Monoclinic SbGaS2Te from first principles

The starting structure is that of Ga2S2Te (I4_1md), with 1/2 of the Ga replaced by Sb in one ordered arrangement.

Structure relaxed by PBEsol in our DFT code. Also run on that structure: the hybrid HSE06 (our DFT code), r2SCAN (VASP) and the hybrid HISS (our DFT code).

Computing times, on virtual CPUs of a shared AMD EPYC server
Method | k-points | One run
PBEsol (our DFT code) | 4×4×5 | 83 s on 1 CPU
r2SCAN (VASP) | 4×4×5 | not given
HSE06 (our DFT code) | 2×2×3 | 93 s on 1 CPU
HISS (our DFT code) | 2×2×3 | 1.7 min on 1 CPU
One run is the wall time to compute the 10-atom cell from scratch, at fixed geometry with those k-points, plus any analysis of its bands, orbitals and charges, which differs between methods. Semilocal runs correct the energies, forces and stresses of HSE06 (our DFT code) and HISS (our DFT code) for a coarse k-mesh, and a single run's time leaves them out.

Spin-orbit coupling is left out of the properties listed below, though the crystal holds Sb and Te. The formation energy's elemental references include the S8 molecule. HISS is a doubly range-separated hybrid on PBE, with exact exchange only at middle range. The HSE06 k-mesh is coarse, which can put its gap about 0.05 eV off.

The crystal is monoclinic, Cc (No. 9), with a = 10.029 Å, b = 9.278 Å, c = 7.192 Å, β = 125.0°. Its sites are S 4a (0.1593, 0.230, 0.574), 4a (0.3808, 0.543, 0.049); Ga 4a (0.0496, 0.009, 0.443); Sb 4a (0.4030, 0.170, 0.582); Te 4a (0.2907, 0.168, 0.103). Ga has 3 S at 2.26 to 2.34 and 1 Te at 2.58 Å.

Band gap (eV): PBEsol gives 1.04, HSE06 gives 1.63, r2SCAN gives 1.25, HISS gives 1.81
Formation energy (eV/atom): PBEsol gives −0.351
Volume per atom (Å³): PBEsol gives 27.41
Bulk modulus (GPa): PBEsol gives 16
Harmonic-mean hole mass (m_e): PBEsol gives 0.36, HSE06 gives 0.37, r2SCAN gives 0.37, HISS gives 0.37
Shear modulus (GPa): PBEsol gives 10
Debye temperature from elasticity (K): PBEsol gives 163
Highest TO phonon at Γ (cm⁻¹): PBEsol gives 356

In PBEsol the gap is indirect; the valence edge is mainly Te p and S p. The machine-learned potential PET-OMat-S has no result, as it relaxes the parent to another structure.

At 0 K, PBEsol finds no imaginary vibration at the zone centre.